Relaxed structures: RbLi2F3

One point defect at a time was put into RbLi2F3: Li vacancy; F vacancy (4-fold site). The perfect cell has 30 atoms. Its lattice was held, and the atoms relaxed.

RbLi2F3 (I4/mmm), relaxed in BLYP (SIESTA):
{"group": "I4/mmm", "cell": {"a": 3.933, "c": 10.215}, "sites": [["F", "2b", 0, 0, 0.5], ["F", "4d", 0, 0.5, 0.25], ["Li", "4e", 0, 0, 0.3089], ["Rb", "2a", 0, 0, 0]]}

A neutral Li vacancy in RbLi2F3 (I4/mmm), 30-atom cell, spin-polarized, relaxed in r2SCAN (VASP):
{"group": "I4", "cell": {"a": 8.61, "c": 9.747}, "sites": [["F", "2a", 0, 0, 0.926], ["F", "4b", 0, 0.5, 0.148], ["F", "8c", 0.0981, 0.3028, 0.3988], ["F", "8c", 0.0996, 0.7986, 0.1559], ["F", "8c", 0.1039, 0.7824, 0.6385], ["Li", "2a", 0, 0, 0.1102], ["Li", "8c", 0.0955, 0.2948, 0.2087], ["Li", "8c", 0.1009, 0.3004, 0.5887], ["Rb", "2a", 0, 0, 0.4328], ["Rb", "8c", 0.0982, 0.2907, 0.8913]]}

A neutral Li vacancy in RbLi2F3 (I4/mmm), 30-atom cell, spin-polarized, relaxed in PBEsol (VASP):
{"group": "I4", "cell": {"a": 8.607, "c": 9.821}, "sites": [["F", "2a", 0, 0, 0.9255], ["F", "4b", 0, 0.5, 0.1491], ["F", "8c", 0.0984, 0.3027, 0.3987], ["F", "8c", 0.099, 0.7983, 0.1557], ["F", "8c", 0.1054, 0.7827, 0.6378], ["Li", "2a", 0, 0, 0.1092], ["Li", "8c", 0.0961, 0.2945, 0.2091], ["Li", "8c", 0.1003, 0.3011, 0.5884], ["Rb", "2a", 0, 0, 0.4368], ["Rb", "8c", 0.0982, 0.2907, 0.8909]]}

A neutral Li vacancy in RbLi2F3 (I4/mmm), 30-atom cell, spin-polarized, relaxed in BLYP (SIESTA):
{"group": "I4", "cell": {"a": 8.795, "c": 10.215}, "sites": [["F", "2a", 0, 0, 0.9312], ["F", "4b", 0, 0.5, 0.1487], ["F", "8c", 0.0982, 0.7973, 0.1586], ["F", "8c", 0.0993, 0.3039, 0.3986], ["F", "8c", 0.1054, 0.7793, 0.6351], ["Li", "2a", 0, 0, 0.1106], ["Li", "8c", 0.0964, 0.2931, 0.211], ["Li", "8c", 0.1016, 0.3046, 0.5858], ["Rb", "2a", 0, 0, 0.4412], ["Rb", "8c", 0.099, 0.2904, 0.8888]]}

A neutral F vacancy (4-fold site) in RbLi2F3 (I4/mmm), 30-atom cell, spin-polarized, relaxed in r2SCAN (VASP):
{"group": "I-4", "cell": {"a": 8.61, "c": 9.747}, "sites": [["F", "2b", 0, 0, 0.5], ["F", "2c", 0, 0.5, 0.25], ["F", "8g", 0.099, 0.7998, 0.2494], ["F", "8g", 0.0995, 0.8, 0.7491], ["F", "8g", 0.1025, 0.2959, 0.0023], ["Li", "4e", 0, 0, 0.3083], ["Li", "8g", 0.1014, 0.2981, 0.1939], ["Li", "8g", 0.1055, 0.2913, 0.8109], ["Rb", "2a", 0, 0, 0], ["Rb", "8g", 0.0975, 0.3016, 0.4988]]}

A neutral F vacancy (4-fold site) in RbLi2F3 (I4/mmm), 30-atom cell, spin-polarized, relaxed in PBEsol (VASP):
{"group": "I-4", "cell": {"a": 8.607, "c": 9.821}, "sites": [["F", "2b", 0, 0, 0.5], ["F", "2c", 0, 0.5, 0.25], ["F", "8g", 0.0982, 0.7996, 0.2492], ["F", "8g", 0.0993, 0.7989, 0.7495], ["F", "8g", 0.1021, 0.2963, 0.0016], ["Li", "4e", 0, 0, 0.3087], ["Li", "8g", 0.1007, 0.2993, 0.1924], ["Li", "8g", 0.1049, 0.2903, 0.8104], ["Rb", "2a", 0, 0, 0], ["Rb", "8g", 0.0977, 0.3013, 0.498]]}

A neutral F vacancy (4-fold site) in RbLi2F3 (I4/mmm), 30-atom cell, spin-polarized, relaxed in BLYP (SIESTA):
{"group": "I-4", "cell": {"a": 8.795, "c": 10.215}, "sites": [["F", "2b", 0, 0, 0.5], ["F", "2c", 0, 0.5, 0.25], ["F", "8g", 0.0977, 0.8, 0.2486], ["F", "8g", 0.0993, 0.7977, 0.7495], ["F", "8g", 0.102, 0.2968, 0.0015], ["Li", "4e", 0, 0, 0.31], ["Li", "8g", 0.1012, 0.2991, 0.1908], ["Li", "8g", 0.1046, 0.2903, 0.8111], ["Rb", "2a", 0, 0, 0], ["Rb", "8g", 0.0981, 0.3011, 0.4968]]}
